Trigonal MnRu3Ga2 from first principles

MnRu3Ga2 was derived from MnNi3Ga2 (P-3m1) by replacing Ni by Ru.

Our DFT code relaxed the cell in r2SCAN, with our DFT code's soft PAW datasets, plane waves to 500 eV, Gaussian smearing of 0.1 eV. A copy was also relaxed with PBEsol (our DFT code) and the machine-learned potential SevenNet-0.

Computing times, on virtual CPUs of a shared AMD EPYC server
Method | k-points | One run
r2SCAN (our DFT code) | 10×10×7 | 76 s on 1 CPU
PBEsol (our DFT code) | 10×10×7 | 45 s on 1 CPU
r2SCAN+SOC (VASP) | 10×10×7 | not given
r2SCAN+rVV10 (our DFT code) | 10×10×7 | 58 s on 1 CPU
OFR2 (VASP) | 10×10×7 | not given
SevenNet-0 | n/a | under 1 s on 1 CPU
PBEsol+DMFT (w2dynamics) | 12×12×8 | not given
One run is the wall time to compute the 6-atom cell from scratch, at fixed geometry with those k-points, plus any analysis of its bands, orbitals and charges, which differs between methods. DMFT's k-points and times are for primitive cells, which can have fewer atoms, and one run covers its bands and all the iterations of its loop.

r2SCAN tends to overstate a metal's moments. The formation energy's elemental references include antiferromagnetic fcc Mn. The density of states is a broadened average over interpolated bands, and can be 20% or more from the value at the Fermi level itself. Bulk MnRu3Ga2 was computed with parallel spins. At its relaxed geometry under PBEsol, the lower of two antiparallel starts ends within 15 meV per magnetic atom, so the true order is left open. That test may not hold for r2SCAN, which finds much larger moments.

Property | r2SCAN | PBEsol | SevenNet-0
Formation energy (eV/atom) | −0.333 | −0.253 | −0.282
Spin moment per atom (μB) | 0.40 | 0.40 | n/a
Volume per atom (Å³) | 13.37 | 13.10 | 13.69
Bulk modulus (GPa) | n/a | 240 | 194
Density of states at E_F (states/eV per atom) | 0.61 | 0.60 | n/a
Shear modulus (GPa) | n/a | 119 | 47

It has no band gap in r2SCAN, and the states at the Fermi level are mainly Ru d. The hybrid HSE06 in our DFT code has no result, as its electronic state failed the program's own checks. Dynamical mean-field theory (PBEsol+DMFT in w2dynamics; U = 6 eV and J = 0.76 eV on Mn d; U = 4.7 eV and J = 0.62 eV on Ru d) describes the paramagnet at 600 K. Such results depend on U and J. The paramagnet is a metal whose carriers scatter off the localised d electrons of Mn, so no mass enhancement is given. It has unscreened d moments of up to 3.0 μB.

At 0 K, r2SCAN finds no imaginary vibration at the zone centre.

The crystal is trigonal (P-3m1). Its primitive cell in POSCAR format:
MnRu3Ga2
1.0
-2.1136 3.6608 0
-2.1136 -3.6608 0
0 0 5.1837
Mn Ru Ga
1 3 2
Direct
0 0 0
0 0 0.5
0.3333 0.6667 0.1663
0.6667 0.3333 0.8337
0.3333 0.6667 0.6724
0.6667 0.3333 0.3276